Computed properties of Hf3TiAu4 (Fmm2)

This crystal was modelled from TiAu (Pmma) by replacing 75% of the Ti by Hf in an ordered pattern.

Our DFT code relaxed the cell in r2SCAN, with our DFT code's soft PAW datasets, plane waves to 500 eV, Gaussian smearing of 0.1 eV. A copy was also relaxed with the hybrid HSE06 (our DFT code) and PBEsol (our DFT code).

Computing times, on virtual CPUs of a shared AMD EPYC server
Method | k-points | One run
r2SCAN (our DFT code) | 8×8×8 | 4.9 min on 2 CPUs
PBEsol (our DFT code) | 8×8×8 | 2.5 min on 2 CPUs
HSE06 (our DFT code) | 7×7×7 | 3.4 min on 16 CPUs
PBEsol+DMFT (w2dynamics) | 8×8×8 | not given
One run is the wall time to compute the 8-atom cell from scratch, at fixed geometry with those k-points, plus any analysis of its bands, orbitals and charges, which differs between methods. DMFT's k-points and times are for primitive cells, which can have fewer atoms, and one run covers its bands and all the iterations of its loop.

r2SCAN tends to overstate a metal's moments. HSE06 tends to make a metal's bands too wide and its moments too large, so a GGA is often nearer to measurement. Bulk Hf3TiAu4 was computed with parallel spins. At its relaxed geometry under PBEsol, the lower of two antiparallel starts ends within 15 meV per magnetic atom, so the true order is left open.

Property | Method and value
Formation energy (eV/atom) | r2SCAN gives −0.501, HSE06 gives −0.492, PBEsol gives −0.473
Spin moment per atom (μB) | r2SCAN gives 0.30, HSE06 gives 0.28, PBEsol gives 0.26
Volume per atom (Å³) | r2SCAN gives 18.72, HSE06 gives 18.91, PBEsol gives 18.27
Bulk modulus (GPa) | r2SCAN gives 152

It has no band gap in r2SCAN. It has none in HSE06 either. In VASP, PBEsol converged to another spin state. Dynamical mean-field theory (PBEsol+DMFT in w2dynamics; U = 3.7 eV and J = 0.57 eV on Ti d) describes the paramagnet at 600 K. Such results depend on U and J. The paramagnet is a bad metal, in which d electrons of Ti scatter too strongly to form quasiparticles, so it has no mass enhancement. It has unscreened d moments of up to 1.3 μB.

At 0 K, PBEsol finds a vibration that is very soft or unstable.

The crystal is orthorhombic (Fmm2). Its primitive cell in POSCAR format:
Hf3TiAu4
1.0
-4.6769 3.2504 0
4.6769 3.2504 0
0 -3.2504 -4.9247
Hf Ti Au
3 1 4
Direct
0.5068 0.2868 0.7936
0.0368 0.7568 0.7936
0.9871 0.2371 0.2242
0.4734 0.7234 0.1969
0.5295 0.2795 0.3091
0.0295 0.7795 0.3091
0.9416 0.1916 0.6868
0.4952 0.7452 0.6868